Orthorhombic Ca2Pd2Zn from first principles

Ca2Pd2Zn was built from Ca2Pd2Ag (Immm) by replacing Ag by Zn.

Method
Structure relaxed by r2SCAN in our DFT code. Relaxed separately: PBEsol (our DFT code).

Computing times, on virtual CPUs of a shared AMD EPYC server
Method | k-points | One run
r2SCAN (our DFT code) | 10×10×10 | 62 s on 1 CPU
PBEsol (our DFT code) | 10×10×10 | 37 s on 1 CPU
SCAN+rVV10 (VASP) | 10×10×10 | not given
r2SCAN+rVV10 (VASP) | 10×10×10 | not given
HSE06 (our DFT code) | 8×8×8 | 57 s on 6 CPUs
One run is the wall time to compute the 5-atom cell from scratch, at fixed geometry with those k-points, plus any analysis of its bands, orbitals and charges, which differs between methods.

The plasma energy is the unscreened one, from the bands' slopes on the Fermi surface, which was sampled on a fine grid of its own, and not on the k-mesh. It is not the plasmon's energy, which is shifted by transitions between bands. Among metals that have been measured, Drude fits to optical data mostly come within 10% of such values for simple and noble metals. They are up to about 40% lower for transition metals and their compounds, and lower still for strongly correlated ones. The mean over directions is a root mean square. The resistivity is only the part that phonons cause in a perfect, ordered crystal, by the Boltzmann equation with harmonic phonons and no thermal expansion. In tests, half of 74 compounds measured 1.1 to 2 times r2SCAN's value, or 1.2 to 2.1 times PBEsol's, in part from their defects. A quarter measured more, carbides often several times as much, and a few about a third less than was computed. The mean over directions is the inverse of the mean conductivity, and is near a polycrystal's value.

Structure
The crystal is orthorhombic (Immm). Its primitive cell in POSCAR format:
Ca2Pd2Zn
1.0
-2.1183 2.866 4.3679
2.1183 -2.866 4.3679
2.1183 2.866 -4.3679
Ca Pd Zn
2 2 1
Direct
0.302 0.302 0
0.698 0.698 0
0.2551 0 0.2551
0.7449 0 0.7449
0 0.5 0.5

Properties
Method | Formation energy (eV/atom) | Volume per atom (Å³) | Resistivity from phonons at 300 K (mean over directions), in μΩ cm | Drude plasma energy (mean over directions), in eV
r2SCAN | −0.704 | 21.21 | 9.29 | 5.19
PBEsol | −0.662 | 20.69 | 8.41 | 5.10

It has no band gap in r2SCAN. It has none in HSE06 either.

Stability
At 0 K, r2SCAN finds no imaginary vibration in a supercell of 320 atoms.